Relaxed structures: AgNCO

In AgNCO, one Ag atom in 8 was replaced by Cr, Ge or Se. All runs used one cell of 32 atoms, in which the atoms and the lattice relaxed.

Cr substituting for Ag in AgNCO (P21/m), 1 in 8, spin-polarized, relaxed in r2SCAN+rVV10:
32
Lattice="-0.2253 6.018 -5.544 -0.0897 -6.1573 -5.7123 -6.6844 0.014 -5.818" pbc="T T T"
C -5.924 -1.634 -14.694
O -5.508 -1.638 -13.58
N -4.263 1.441 -12.62
Ag -3.567 -3.149 -11.402
Ag -6.828 -0.109 -11.416
Ag -3.578 -0.097 -11.351
N -6.178 -1.716 -10.138
N -2.894 -1.636 -10.083
N -6.235 4.528 -10.112
O -4.876 -4.67 -9.308
O -4.952 1.44 -9.259
O -1.649 1.443 -9.122
C -5.756 -1.579 -9.023
C -2.485 -1.588 -8.957
C -2.552 4.497 -8.837
C -4.446 -4.625 -8.202
C -4.515 1.465 -8.154
C -1.232 1.439 -8.009
O -5.319 -1.451 -7.925
O -2.056 -1.543 -7.851
O -2.115 4.522 -7.731
N -0.754 -4.497 -7.021
N -4.101 1.492 -7.03
N -0.833 1.434 -6.878
Ag -3.365 -3.064 -5.756
Ag -0.103 -6.104 -5.743
Cr -0.124 -3.113 -5.67
Ag -3.421 -0.028 -5.723
Ag -0.191 2.974 -5.586
N -2.741 -1.548 -4.416
O -1.523 1.396 -3.521
C -1.086 1.524 -2.424

Cr substituting for Ag in AgNCO (P21/m), 1 in 8, spin-polarized, relaxed in rVV10:
32
Lattice="-0.0286 6.254 -5.6283 0.0714 -6.3795 -5.7816 -6.5984 0.0013 -5.6872" pbc="T T T"
C -5.621 -1.663 -14.728
O -5.168 -1.668 -13.618
N -3.743 1.504 -12.709
Ag -3.3 -3.256 -11.443
Ag -6.565 -0.175 -11.363
Ag -3.267 -0.093 -11.401
N -2.791 -1.691 -10.093
N -6.149 4.722 -10.067
N -6.082 -1.825 -10.036
O -4.673 -4.833 -9.286
O -4.713 1.5 -9.252
O -1.367 1.481 -9.184
C -2.31 -1.647 -8.985
C -5.627 -1.647 -8.928
C -2.357 4.67 -8.873
C -4.196 -4.794 -8.189
C -4.249 1.523 -8.147
C -0.913 1.476 -8.075
O -1.833 -1.608 -7.888
O -5.173 -1.478 -7.833
O -1.892 4.692 -7.769
N -0.424 -4.616 -7.138
N -3.784 1.548 -7.032
N -0.456 1.47 -6.954
Ag 0.059 -6.266 -5.811
Ag -3.206 -3.184 -5.731
Cr 0.046 -3.221 -5.743
Ag -3.288 -0.031 -5.696
Ag -0.004 3.096 -5.667
N -2.793 -1.609 -4.36
O -1.404 1.417 -3.56
C -0.95 1.585 -2.464

Ge substituting for Ag in AgNCO (P21/m), 1 in 8, spin-polarized, relaxed in r2SCAN+rVV10:
32
Lattice="-0.8948 6.2428 -5.4095 0.4056 -6.6259 -5.8247 -6.7192 0.4918 -5.9127" pbc="T T T"
C -6.211 -1.716 -14.752
O -5.9 -1.653 -13.597
N -4.421 1.676 -12.548
Ag -7.152 3.369 -11.566
Ag -4.173 -3.131 -11.385
Ag -7.582 6.428 -11.37
Ag -3.946 -0.006 -11.302
N -3.062 -1.629 -10.205
N -6.345 -0.853 -10.114
N -6.912 4.852 -10.08
O -4.238 -4.918 -9.394
O -1.578 1.29 -9.397
O -4.888 1.865 -9.211
C -2.655 -1.534 -9.081
C -5.882 -0.965 -9.024
C -3.365 4.908 -8.712
C -3.868 -4.742 -8.276
C -1.229 1.363 -8.248
C -4.497 1.814 -8.086
O -2.199 -1.438 -7.985
O -5.39 -1.124 -7.94
O -3.017 4.908 -7.574
N -0.907 1.414 -7.107
N -0.233 -5.203 -6.985
N -4.12 1.793 -6.947
Ag -2.631 -3.011 -5.869
Ge -0.027 -3.558 -5.784
Ag -0.393 -0.053 -5.654
Ag -3.488 0.202 -5.719
N -2.82 -1.347 -4.451
O -1.523 1.468 -3.377
C -1.079 1.435 -2.288

Ge substituting for Ag in AgNCO (P21/m), 1 in 8, spin-polarized, relaxed in rVV10:
32
Lattice="-0.7756 6.4974 -5.4749 0.5111 -6.8235 -5.8376 -6.6923 0.5259 -5.8243" pbc="T T T"
C -6.081 -1.609 -14.648
O -5.728 -1.585 -13.494
N -4.097 1.706 -12.61
Ag -3.793 -3.273 -11.403
Ag -3.605 0.036 -11.37
Ag -7.129 3.662 -11.416
Ag -7.437 6.803 -11.298
N -3.027 -1.624 -10.159
N -6.318 -1.016 -10.175
N -6.933 5.199 -9.963
O -4.193 -5.071 -9.364
O -1.387 1.548 -9.338
O -4.769 1.867 -9.226
C -5.853 -1.046 -9.06
C -2.579 -1.504 -9.043
C -3.264 5.07 -8.821
C -3.746 -4.932 -8.258
C -1.027 1.578 -8.184
C -4.365 1.848 -8.096
O -5.375 -1.134 -7.959
O -2.104 -1.387 -7.946
O -2.88 5.066 -7.684
N -0.027 -5.377 -7.056
N -0.683 1.596 -7.034
N -3.96 1.855 -6.954
Ag -2.576 -3.141 -5.88
Ge 0.163 -3.529 -5.753
Ag -0.186 0.032 -5.656
Ag -3.421 0.201 -5.729
N -2.879 -1.446 -4.493
O -1.462 1.515 -3.442
C -0.996 1.456 -2.342

Se substituting for Ag in AgNCO (P21/m), 1 in 8, spin-polarized, relaxed in r2SCAN+rVV10:
32
Lattice="-0.0844 6.0986 -5.8096 0.2317 -6.1073 -5.8089 -6.392 0.1652 -5.7197" pbc="T T T"
C -5.327 -1.268 -14.916
O -4.873 -1.231 -13.823
N -3.457 1.674 -12.868
Ag -3.339 -3.047 -11.626
Ag -3.086 0.076 -11.574
Ag -6.303 0.11 -11.471
N -2.715 -1.522 -10.279
N -6.024 4.799 -10.213
N -5.981 -1.406 -10.03
O -4.5 1.575 -9.473
O -1.298 1.383 -9.324
O -4.354 -4.426 -9.232
C -2.218 -1.516 -9.187
C -5.427 -1.468 -8.961
C -2.339 4.74 -8.972
C -4.064 1.519 -8.367
C -3.868 -4.431 -8.151
C -0.844 1.42 -8.232
O -1.733 -1.52 -8.106
O -4.932 -1.508 -7.891
O -1.903 4.684 -7.866
N -0.106 -4.54 -7.308
N -3.619 1.473 -7.257
N -0.378 1.46 -7.126
Ag 0.217 -6.057 -5.867
Se 0.153 -3.056 -5.809
Ag -3.159 0.08 -5.764
Ag -0.005 3.047 -5.809
Ag -2.747 -2.899 -5.712
N -2.7 -1.313 -4.272
O -1.386 1.669 -3.638
C -0.891 1.629 -2.568

Se substituting for Ag in AgNCO (P21/m), 1 in 8, spin-polarized, relaxed in rVV10:
32
Lattice="0.0432 6.52 -5.8304 0.3019 -6.4524 -5.755 -6.364 0.1812 -5.5953" pbc="T T T"
C -5.168 -1.271 -14.789
O -4.682 -1.21 -13.699
N -3.173 1.812 -12.763
Ag -3.225 -3.168 -11.474
Ag -2.923 0.141 -11.487
Ag -6.176 0.207 -11.326
N -2.673 -1.53 -10.211
N -5.974 5.12 -10.135
N -5.916 -1.387 -9.938
O -1.164 1.493 -9.274
O -4.365 1.753 -9.342
O -4.247 -4.756 -9.107
C -2.147 -1.505 -9.119
C -2.214 5.048 -8.993
C -5.362 -1.495 -8.862
C -0.679 1.553 -8.185
C -3.935 1.688 -8.226
C -3.742 -4.732 -8.024
O -1.643 -1.481 -8.036
O -1.783 4.982 -7.876
O -4.853 -1.599 -7.789
N 0.027 -4.85 -7.205
N -3.488 1.636 -7.103
N -0.175 1.615 -7.084
Se 0.237 -3.209 -5.774
Ag 0.108 3.277 -5.812
Ag -2.665 -3.069 -5.669
Ag -3.096 0.108 -5.694
N -2.704 -1.421 -4.285
O -1.338 1.814 -3.599
C -0.83 1.71 -2.527
Ag -0.016 0.008 -0.062
